Computed properties of GaB2N2Sb (P3m1)

This crystal was derived from AlB2N2P (P3m1; itself made from BN by substitution) by replacing Al by Ga, then replacing P by Sb.

We optimised the atoms and lattice with plane-wave PBEsol in VASP, keeping the symmetry.

Computing times, on virtual CPUs of a shared server
Method | k-points | One run
PBEsol (VASP) | 13×13×5 | 48 s on 1 CPU
r2SCAN+rVV10 (VASP) | 13×13×5 | 7.5 min on 1 CPU
One run is the wall time to compute the 6-atom cell from scratch, at fixed geometry with those k-points, plus any analysis of its bands, orbitals and charges, which differs between methods.

A machine-learned potential finds that this structure, once disturbed, distorts and gains at least 338 meV per atom. The density of states is a broadened average over interpolated bands, and can be 20% or more from the value at the Fermi level itself.

Method | Formation energy (eV/atom) | Volume per atom (Å³) | Density of states at E_F (states/eV per atom)
PBEsol | 0.256 | 11.65 | 0.16

It has no band gap in PBEsol. The machine-learned potential SevenNet-l3i5 has no result, as it relaxes the crystal to another structure.

In PBEsol it is unstable against its elements.

The crystal is trigonal (P3m1). Its primitive cell in POSCAR format:
GaB2N2Sb
1.0
3.1728 0 0
-1.5864 2.7477 0
0 0 8.0194
B N Ga Sb
2 2 1 1
Direct
0 0 0.0577
0.6667 0.3333 0.626
0.3333 0.6667 0.5751
0 0 0.2456
0.3333 0.6667 0.332
0.6667 0.3333 0.9136